Crystal record: BaYPt2 (P4/mmm)

This crystal was derived from CaYPt2 (P4/mmm) by replacing Ca by Ba.

Method
We optimised the atoms and lattice with plane-wave r2SCAN in our DFT code, keeping the symmetry. For comparison we relaxed it with the hybrid HSE06 (our DFT code).

Computing times, on virtual CPUs of a shared Intel Xeon server
Method | k-points | One run
r2SCAN (our DFT code) | 11×11×6 | 89 s on 1 CPU
r2SCAN+SOC (our DFT code) | 11×11×6 | 2.1 min on 1 CPU
OFR2 (VASP) | 11×11×6 | not given
HSEsol+SOC (our DFT code) | 9×9×5 | 2.3 min on 12 CPUs
HSE06 (our DFT code) | 9×9×5 | 57 s on 4 CPUs
One run is the wall time to compute the 4-atom cell from scratch, at fixed geometry with those k-points, plus any analysis of its bands, orbitals and charges, which differs between methods.

The plasma energy is the unscreened one, from the bands' slopes on the Fermi surface, which was sampled on a fine grid of its own, and not on the k-mesh. It is not the plasmon's energy, which is shifted by transitions between bands. Among metals that have been measured, Drude fits to optical data mostly come within 10% of such values for simple and noble metals. They are up to about 40% lower for transition metals and their compounds, and lower still for strongly correlated ones. The mean over directions is a root mean square. Spin-orbit coupling can matter with Pt: in tests on metals with 5d elements, it lowered the plasma energy by 5% typically and 17% at most. The resistivity is only the part that phonons cause in a perfect, ordered crystal, by the Boltzmann equation with harmonic phonons and no thermal expansion. In tests, half of 74 compounds measured 1.1 to 2 times r2SCAN's value, or 1.2 to 2.1 times PBEsol's, in part from their defects. A quarter measured more, carbides often several times as much, and a few about a third less than was computed. Spin-orbit coupling is left out, and can matter with Pt: in tests with Ta, W, Re, Ir and Pt, leaving it out put the resistivity 4 to 36% low. The mean over directions is the inverse of the mean conductivity, and is near a polycrystal's value. HSE06 tends to make a metal's bands too wide and its moments too large, so a GGA is often nearer to measurement.

Structure
The crystal is tetragonal, P4/mmm (No. 123), with a = 3.602 Å, c = 7.523 Å. Its sites are Ba 1a (0, 0, 0); Y 1b (0, 0, 1/2); Pt 2h (1/2, 1/2, 0.300).

Properties
Method | Formation energy (eV/atom) | Volume per atom (Å³) | Resistivity from phonons at 300 K (mean over directions), in μΩ cm | Drude plasma energy (mean over directions), in eV
r2SCAN | −1.061 | 24.40 | 14.3 | 4.76
HSE06 | −1.063 | 24.50 | n/a | n/a

It has no band gap in r2SCAN. It has none in HSEsol+SOC or HSE06 either.

Stability
At 0 K, r2SCAN finds no imaginary vibration in a supercell of 128 atoms.